Relaxed structures: Pt12InSn3

In Pt12InSn3, one Pt atom in 24 (site 1 of 5) was replaced by Al, Ni or Pd. All runs used one cell of 32 atoms, in which the atoms and the lattice relaxed.

Pt12InSn3 (P4/mmm), relaxed in r2SCAN:
{"group": "P4/mmm", "cell": {"a": 4.023, "c": 16.075}, "sites": [["In", "1c", 0.5, 0.5, 0], ["Pt", "1a", 0, 0, 0], ["Pt", "1b", 0, 0, 0.5], ["Pt", "2g", 0, 0, 0.251], ["Pt", "4i", 0, 0.5, 0.1252], ["Pt", "4i", 0, 0.5, 0.375], ["Sn", "1d", 0.5, 0.5, 0.5], ["Sn", "2h", 0.5, 0.5, 0.2474]]}

Pt12InSn3 (P4/mmm), relaxed in PBEsol:
{"group": "P4/mmm", "cell": {"a": 4.004, "c": 15.996}, "sites": [["In", "1c", 0.5, 0.5, 0], ["Pt", "1a", 0, 0, 0], ["Pt", "1b", 0, 0, 0.5], ["Pt", "2g", 0, 0, 0.2509], ["Pt", "4i", 0, 0.5, 0.125], ["Pt", "4i", 0, 0.5, 0.375], ["Sn", "1d", 0.5, 0.5, 0.5], ["Sn", "2h", 0.5, 0.5, 0.2475]]}

Pt12InSn3 (P4/mmm), relaxed in r2SCAN+rVV10:
{"group": "P4/mmm", "cell": {"a": 4.007, "c": 16.013}, "sites": [["In", "1c", 0.5, 0.5, 0], ["Pt", "1a", 0, 0, 0], ["Pt", "1b", 0, 0, 0.5], ["Pt", "2g", 0, 0, 0.2509], ["Pt", "4i", 0, 0.5, 0.1251], ["Pt", "4i", 0, 0.5, 0.375], ["Sn", "1d", 0.5, 0.5, 0.5], ["Sn", "2h", 0.5, 0.5, 0.2475]]}

Al substituting for Pt (site 1 of 5) in Pt12InSn3 (P4/mmm), 1 in 24, relaxed in r2SCAN:
{"group": "I4/mmm", "cell": {"a": 5.717, "c": 31.834}, "sites": [["Al", "2a", 0, 0, 0], ["In", "4c", 0, 0.5, 0], ["Pt", "2b", 0, 0, 0.5], ["Pt", "4e", 0, 0, 0.1237], ["Pt", "4e", 0, 0, 0.2501], ["Pt", "4e", 0, 0, 0.3755], ["Pt", "16m", 0.2473, 0.2473, 0.06], ["Pt", "16m", 0.2494, 0.2494, 0.187], ["Sn", "4d", 0, 0.5, 0.25], ["Sn", "8g", 0, 0.5, 0.124]]}

Al substituting for Pt (site 1 of 5) in Pt12InSn3 (P4/mmm), 1 in 24, relaxed in PBEsol:
{"group": "I4/mmm", "cell": {"a": 5.687, "c": 31.724}, "sites": [["Al", "2a", 0, 0, 0], ["In", "4c", 0, 0.5, 0], ["Pt", "2b", 0, 0, 0.5], ["Pt", "4e", 0, 0, 0.1237], ["Pt", "4e", 0, 0, 0.2502], ["Pt", "4e", 0, 0, 0.3753], ["Pt", "16m", 0.2477, 0.2477, 0.0602], ["Pt", "16m", 0.2493, 0.2493, 0.187], ["Sn", "4d", 0, 0.5, 0.25], ["Sn", "8g", 0, 0.5, 0.124]]}

Al substituting for Pt (site 1 of 5) in Pt12InSn3 (P4/mmm), 1 in 24, relaxed in r2SCAN+rVV10:
{"group": "I4/mmm", "cell": {"a": 5.694, "c": 31.721}, "sites": [["Al", "2a", 0, 0, 0], ["In", "4c", 0, 0.5, 0], ["Pt", "2b", 0, 0, 0.5], ["Pt", "4e", 0, 0, 0.1238], ["Pt", "4e", 0, 0, 0.2501], ["Pt", "4e", 0, 0, 0.3754], ["Pt", "16m", 0.2475, 0.2475, 0.0601], ["Pt", "16m", 0.2494, 0.2494, 0.187], ["Sn", "4d", 0, 0.5, 0.25], ["Sn", "8g", 0, 0.5, 0.124]]}

Ni substituting for Pt (site 1 of 5) in Pt12InSn3 (P4/mmm), 1 in 24, relaxed in r2SCAN:
{"group": "I4/mmm", "cell": {"a": 5.676, "c": 32.063}, "sites": [["In", "4c", 0, 0.5, 0], ["Ni", "2a", 0, 0, 0], ["Pt", "2b", 0, 0, 0.5], ["Pt", "4e", 0, 0, 0.1247], ["Pt", "4e", 0, 0, 0.25], ["Pt", "4e", 0, 0, 0.375], ["Pt", "16m", 0.2477, 0.2477, 0.0611], ["Pt", "16m", 0.2499, 0.2499, 0.1872], ["Sn", "4d", 0, 0.5, 0.25], ["Sn", "8g", 0, 0.5, 0.1229]]}

Ni substituting for Pt (site 1 of 5) in Pt12InSn3 (P4/mmm), 1 in 24, relaxed in PBEsol:
{"group": "I4/mmm", "cell": {"a": 5.648, "c": 31.918}, "sites": [["In", "4c", 0, 0.5, 0], ["Ni", "2a", 0, 0, 0], ["Pt", "2b", 0, 0, 0.5], ["Pt", "4e", 0, 0, 0.1246], ["Pt", "4e", 0, 0, 0.25], ["Pt", "4e", 0, 0, 0.3751], ["Pt", "16m", 0.2478, 0.2478, 0.0611], ["Pt", "16m", 0.2499, 0.2499, 0.1871], ["Sn", "4d", 0, 0.5, 0.25], ["Sn", "8g", 0, 0.5, 0.1229]]}

Ni substituting for Pt (site 1 of 5) in Pt12InSn3 (P4/mmm), 1 in 24, relaxed in r2SCAN+rVV10:
{"group": "I4/mmm", "cell": {"a": 5.653, "c": 31.937}, "sites": [["In", "4c", 0, 0.5, 0], ["Ni", "2a", 0, 0, 0], ["Pt", "2b", 0, 0, 0.5], ["Pt", "4e", 0, 0, 0.1246], ["Pt", "4e", 0, 0, 0.25], ["Pt", "4e", 0, 0, 0.3751], ["Pt", "16m", 0.2477, 0.2477, 0.0611], ["Pt", "16m", 0.2499, 0.2499, 0.1871], ["Sn", "4d", 0, 0.5, 0.25], ["Sn", "8g", 0, 0.5, 0.1229]]}

Pd substituting for Pt (site 1 of 5) in Pt12InSn3 (P4/mmm), 1 in 24, relaxed in r2SCAN:
{"group": "I4/mmm", "cell": {"a": 5.685, "c": 32.179}, "sites": [["In", "4c", 0, 0.5, 0], ["Pd", "2a", 0, 0, 0], ["Pt", "2b", 0, 0, 0.5], ["Pt", "4e", 0, 0, 0.1254], ["Pt", "4e", 0, 0, 0.25], ["Pt", "4e", 0, 0, 0.374], ["Pt", "16m", 0.2498, 0.2498, 0.1876], ["Pt", "16m", 0.2498, 0.2498, 0.4373], ["Sn", "4d", 0, 0.5, 0.25], ["Sn", "8g", 0, 0.5, 0.1236]]}

Pd substituting for Pt (site 1 of 5) in Pt12InSn3 (P4/mmm), 1 in 24, relaxed in PBEsol:
{"group": "I4/mmm", "cell": {"a": 5.658, "c": 32.019}, "sites": [["In", "4c", 0, 0.5, 0], ["Pd", "2a", 0, 0, 0], ["Pt", "2b", 0, 0, 0.5], ["Pt", "4e", 0, 0, 0.1253], ["Pt", "4e", 0, 0, 0.25], ["Pt", "4e", 0, 0, 0.3742], ["Pt", "16m", 0.2498, 0.2498, 0.1875], ["Pt", "16m", 0.2498, 0.2498, 0.4374], ["Sn", "4d", 0, 0.5, 0.25], ["Sn", "8g", 0, 0.5, 0.1236]]}

Pd substituting for Pt (site 1 of 5) in Pt12InSn3 (P4/mmm), 1 in 24, relaxed in r2SCAN+rVV10:
{"group": "I4/mmm", "cell": {"a": 5.663, "c": 32.05}, "sites": [["In", "4c", 0, 0.5, 0], ["Pd", "2a", 0, 0, 0], ["Pt", "2b", 0, 0, 0.5], ["Pt", "4e", 0, 0, 0.1253], ["Pt", "4e", 0, 0, 0.25], ["Pt", "4e", 0, 0, 0.3741], ["Pt", "16m", 0.2498, 0.2498, 0.1875], ["Pt", "16m", 0.2499, 0.2499, 0.4374], ["Sn", "4d", 0, 0.5, 0.25], ["Sn", "8g", 0, 0.5, 0.1236]]}
